Computed properties of Y5Al3O12 (P-1)

This crystal was built from In2O3 (Pbcn) by replacing 37.5% of the In by Al in an ordered pattern, then replacing In by Y.

Structure relaxed by PBE in the program VASP. Also run on that structure: the hybrid PBE0@PBE (GPAW) and mBJ (VASP). Relaxed separately: the machine-learned potential MACE-MPA-0.

Computing times, on virtual CPUs of a shared server
Method | k-points | One run
PBE (VASP) | 3×4×4 | not given
mBJ (VASP) | 3×4×4 | not given
PBE0@PBE (GPAW) | 2×3×3 | 5.2 min on 6 CPUs
MACE-MPA-0 | n/a | under 1 s on 1 CPU
One run is the wall time to compute the 20-atom cell from scratch, at fixed geometry with those k-points, plus any analysis of its bands, orbitals and charges, which differs between methods.

The crystal is triclinic (P-1). Its primitive cell in extended XYZ format, in Å:
20
Lattice="7.785 -0.049 -0.0752 -0.0331 5.3014 0.006 -0.0511 0.0067 5.5673" pbc="T T T"
O 6.503 1.896 2.947
O 5.059 0.228 1.086
O 2.771 0.703 2.533
O 1.23 2.2 4.385
O 1.247 2.836 1.804
O 2.833 4.515 5.321
O 5.023 5.044 3.864
O 6.408 3.385 0.165
O 0.209 5.113 3.757
O 4.218 2.856 1.623
O 0.259 0.447 1.17
O 4.215 2.371 4.394
Al 0.745 1.324 2.778
Al 4.637 1.299 2.74
Al 4.646 3.947 -0.041
Y 2.813 1.382 0.341
Y 6.462 1.217 5.139
Y 6.458 4.068 2.402
Y 2.783 3.832 3.084
Y 0.703 3.978 5.564

Al has 6 O at 1.86 to 2.13 Å.

Property | Method and value
Band gap (eV) | PBE gives 5.19, PBE0@PBE gives 7.78, mBJ gives 6.32
Formation energy (eV/atom) | PBE gives −3.326, MACE-MPA-0 gives −3.441
Volume per atom (Å³) | PBE gives 11.49, MACE-MPA-0 gives 11.56
Bulk modulus (GPa) | MACE-MPA-0 gives 168

In PBE the gap is nearly direct; the valence edge is mainly O p; the conduction edge is mainly Y d.

At 0 K, MACE-MPA-0 finds no imaginary vibration in a supercell of 80 atoms.